Relaxed structures: K2Mg3Ga3

Shear strain was applied to K2Mg3Ga3 between [11-20] and [1-100]. The strain is the decrease of the right angle between them, in hundredths of a radian. Indices refer to the conventional cell of the ordered crystal (R3m). On the cubic axes of the simpler crystal in which Ga and Mg aren't told apart, [11-20] is of the type <110> and [1-100] is of the type <211>. Only the atoms relaxed in the strained cells.

K2Mg3Ga3 (R3m), +1.12% shear strain between [11-20] and [1-100], relaxed in PBEsol:
8
Lattice="-2.5566 -4.3999 0 2.5075 -4.3715 0 0.0164 2.9238 8.2591" pbc="T T T"
K -0.01 0 0.079
Ga -0.042 -2.924 0.967
Ga -0.023 -5.847 2.077
Mg 0.021 0 3.141
K -0.01 -2.924 4.038
Mg -0.04 -5.848 5.208
Ga -0.001 0 6.2
Mg -0.008 -2.924 7.197

K2Mg3Ga3 (R3m), +2.25% shear strain between [11-20] and [1-100], relaxed in PBEsol:
8
Lattice="-2.5814 -4.4142 0 2.4827 -4.3572 0 0.0329 2.9238 8.2591" pbc="T T T"
K 2.462 -4.359 0.079
Ga -0.085 -2.926 0.968
Ga -0.047 -5.845 2.077
Mg 0.041 0.002 3.14
K -0.02 -2.923 4.037
Mg -0.081 -5.848 5.209
Ga -0.002 -0.001 6.2
Mg -0.017 -2.924 7.197

K2Mg3Ga3 (R3m), +3.38% shear strain between [11-20] and [1-100], relaxed in PBEsol:
8
Lattice="-2.6062 -4.4285 0 2.458 -4.3429 0 0.0494 2.9238 8.2591" pbc="T T T"
K 2.427 -4.346 0.079
Ga -0.128 -2.929 0.968
Ga -0.069 -5.842 2.078
Mg 0.062 0.003 3.139
K -0.03 -2.923 4.037
Mg -0.121 -5.849 5.21
Ga -0.003 -0.001 6.199
Mg -0.025 -2.923 7.196
